Relaxed structures: Ga3Al2As2Sb3

The amount of Ge in Ga3Al2As2Sb3 was varied, by putting it in place of one Ga atom (site 3 of 3) in cells of 30 and 20 atoms. In each cell the atoms and the lattice relaxed.

Ge substituting for Ga (site 3 of 3) in Ga3Al2As2Sb3 (R3m), 11.1% Ge, relaxed in PBE (VASP):
30
Lattice="6.4251 -3.7095 0.0005 6.4234 3.7066 0.0003 -2.1405 1.2358 17.3703" pbc="T T T"
Sb 0.039 0.02 2.417
Sb 4.285 -0.044 2.417
Sb 8.529 0.02 2.417
Ga 2.144 -1.236 3.432
Ga 6.425 -1.239 3.432
Ge 4.282 2.471 3.382
Sb 6.426 -1.237 6.098
Sb 4.281 2.472 6.114
Sb 8.566 2.469 6.098
Ga 4.285 -2.461 7.054
Ga 2.132 1.229 7.053
Ga 6.431 1.231 7.052
Sb 4.285 -2.473 9.726
Sb 2.142 1.234 9.725
Sb 6.42 1.237 9.726
Ga -0.002 0.001 10.676
Ga 4.281 0 10.677
Ga 8.567 -0.003 10.668
As 0.004 -0.002 13.171
As 4.287 -0.003 13.172
As 8.569 -0.004 13.162
Al 6.43 -1.238 13.876
Al 4.283 2.471 13.877
Al 8.569 2.466 13.876
As 2.142 -1.237 16.381
As 6.425 -1.238 16.382
As 4.28 2.472 16.382
Al 2.141 1.24 17.07
Al 6.427 1.233 17.067
Al 10.702 1.232 17.07

Ge substituting for Ga (site 3 of 3) in Ga3Al2As2Sb3 (R3m), 16.7% Ge, relaxed in PBE (VASP):
20
Lattice="-4.2798 0 0 2.1399 -3.7064 0 0 2.4709 34.9286" pbc="T T T"
Sb 0 0 2.36
Ge -2.14 -1.235 3.429
Sb -2.14 -1.235 6.18
Ga 0 -2.471 7.153
Sb 0 -2.471 9.836
Ga 0 0 10.798
As 0 0 13.295
Al -2.14 -1.235 14.029
As -2.14 -1.235 16.519
Al 0 -2.471 17.244
Sb -2.14 1.235 19.941
Ga 0 0 20.888
Sb 0 0 23.566
Ga -2.14 -1.235 24.508
Sb -2.14 -1.235 27.189
Ga -2.14 1.235 28.132
As -2.14 1.235 30.638
Al 0 0 31.354
As 0 0 33.872
Al -2.14 -1.235 34.55
